Relaxed structures: LiLa2FeO6

Biaxial strain was applied to LiLa2FeO6 in the (0001) plane. Positive strain is tensile. The atoms and the rest of the lattice relaxed, so that the only stress is the imposed one.

LiLa2FeO6 (R-3), -2.4% biaxial strain in the (0001) plane, spin-polarized, relaxed in r2SCAN (VASP):
{"group": "R-3", "cell": {"a": 5.32, "c": 13.29}, "sites": [["Fe", "3a", 0, 0, 0], ["La", "6c", 0, 0, 0.2502], ["Li", "3b", 0, 0, 0.5], ["O", "18f", 0.0118, 0.5416, 0.7465]]}

LiLa2FeO6 (R-3), -2.4% biaxial strain in the (0001) plane, spin-polarized, relaxed in PBEsol (VASP):
{"group": "R-3", "cell": {"a": 5.289, "c": 13.178}, "sites": [["Fe", "3a", 0, 0, 0], ["La", "6c", 0, 0, 0.2503], ["Li", "3b", 0, 0, 0.5], ["O", "18f", 0.011, 0.4677, 0.7469]]}

LiLa2FeO6 (R-3), -1.2% biaxial strain in the (0001) plane, spin-polarized, relaxed in r2SCAN (VASP):
{"group": "R-3", "cell": {"a": 5.385, "c": 13.185}, "sites": [["Fe", "3a", 0, 0, 0], ["La", "6c", 0, 0, 0.2503], ["Li", "3b", 0, 0, 0.5], ["O", "18f", 0.0146, 0.4642, 0.7469]]}

LiLa2FeO6 (R-3), -1.2% biaxial strain in the (0001) plane, spin-polarized, relaxed in PBEsol (VASP):
{"group": "R-3", "cell": {"a": 5.354, "c": 13.061}, "sites": [["Fe", "3a", 0, 0, 0], ["La", "6c", 0, 0, 0.2503], ["Li", "3b", 0, 0, 0.5], ["O", "18f", 0.0138, 0.4617, 0.7473]]}

LiLa2FeO6 (R-3), +1.2% biaxial strain in the (0001) plane, spin-polarized, relaxed in r2SCAN (VASP):
{"group": "R-3", "cell": {"a": 5.516, "c": 12.985}, "sites": [["Fe", "3a", 0, 0, 0], ["La", "6c", 0, 0, 0.2502], ["Li", "3b", 0, 0, 0.5], ["O", "18f", 0.0204, 0.4551, 0.7477]]}

LiLa2FeO6 (R-3), +1.2% biaxial strain in the (0001) plane, spin-polarized, relaxed in PBEsol (VASP):
{"group": "R-3", "cell": {"a": 5.485, "c": 12.846}, "sites": [["Fe", "3a", 0, 0, 0], ["La", "6c", 0, 0, 0.2502], ["Li", "3b", 0, 0, 0.5], ["O", "18f", 0.0198, 0.4528, 0.7481]]}

LiLa2FeO6 (R-3), +2.4% biaxial strain in the (0001) plane, spin-polarized, relaxed in r2SCAN (VASP):
{"group": "R-3", "cell": {"a": 5.581, "c": 12.893}, "sites": [["Fe", "3a", 0, 0, 0], ["La", "6c", 0, 0, 0.25], ["Li", "3b", 0, 0, 0.5], ["O", "18f", 0.0236, 0.4516, 0.7481]]}

LiLa2FeO6 (R-3), +2.4% biaxial strain in the (0001) plane, spin-polarized, relaxed in PBEsol (VASP):
{"group": "R-3", "cell": {"a": 5.55, "c": 12.749}, "sites": [["Fe", "3a", 0, 0, 0], ["La", "6c", 0, 0, 0.25], ["Li", "3b", 0, 0, 0.5], ["O", "18f", 0.023, 0.4494, 0.7486]]}

LiLa2FeO6 (R-3), +2.4% biaxial strain in the (0001) plane, other dimensions held, spin-polarized, relaxed in r2SCAN (VASP):
{"group": "R-3", "cell": {"a": 5.581, "c": 13.081}, "sites": [["Fe", "3a", 0, 0, 0], ["La", "6c", 0, 0, 0.2495], ["Li", "3b", 0, 0, 0.5], ["O", "18f", 0.0238, 0.4512, 0.7476]]}

LiLa2FeO6 (R-3), +2.4% biaxial strain in the (0001) plane, other dimensions held, spin-polarized, relaxed in PBEsol (VASP):
{"group": "R-3", "cell": {"a": 5.55, "c": 12.951}, "sites": [["Fe", "3a", 0, 0, 0], ["La", "6c", 0, 0, 0.2495], ["Li", "3b", 0, 0, 0.5], ["O", "18f", 0.0233, 0.4491, 0.748]]}
